Crystal record: PbHgSeTe (P4/mmm)

This crystal was built from PbCdSeTe (P4/mmm; itself made from PbCdTe2 by substitution) by replacing Cd by Hg.

Structure relaxed by PBEsol in the program VASP. Relaxed separately: the machine-learned potential PET-OMat-S.

Computing times, on virtual CPUs of a shared server
Method | k-points | One run
PBEsol (VASP) | 9×9×7 | 46 s on 1 CPU
r2SCAN (VASP) | 9×9×7 | 6.3 min on 1 CPU
PET-OMat-S | n/a | 1.4 s on 1 CPU
One run is the wall time to compute the 4-atom cell from scratch, at fixed geometry with those k-points, plus any analysis of its bands, orbitals and charges, which differs between methods.

A machine-learned potential finds that this structure, once disturbed, distorts and gains at least 91 meV per atom. The density of states is a broadened average over interpolated bands, and can be 20% or more from the value at the Fermi level itself. The Fermi velocity is from interpolated bands, which at times puts it 10 to 20% too low.

data_PbHgSeTe
_symmetry_space_group_name_H-M 'P4/mmm'
_symmetry_Int_Tables_number 123
_cell_length_a 4.378
_cell_length_b 4.378
_cell_length_c 5.903
_cell_angle_alpha 90
_cell_angle_beta 90
_cell_angle_gamma 90
loop_
_atom_site_label
_atom_site_fract_x
_atom_site_fract_y
_atom_site_fract_z
Se1 0.5 0.5 0
Hg1 0 0 0
Te1 0 0 0.5
Pb1 0.5 0.5 0.5

Formation energy (eV/atom): PBEsol gives −0.183, PET-OMat-S gives −0.181
Volume per atom (Å³): PBEsol gives 28.29, PET-OMat-S gives 30.36
Bulk modulus (GPa): PET-OMat-S gives 41
Density of states at E_F (states/eV per atom): PBEsol gives 0.28
Mean Fermi velocity (10⁵ m/s): PBEsol gives 6.5

It has no band gap in PBEsol, and the states at the Fermi level are mainly Se p and Te p.

At 0 K, PET-OMat-S finds it unstable, with imaginary vibration at the zone centre (down to 55i cm⁻¹).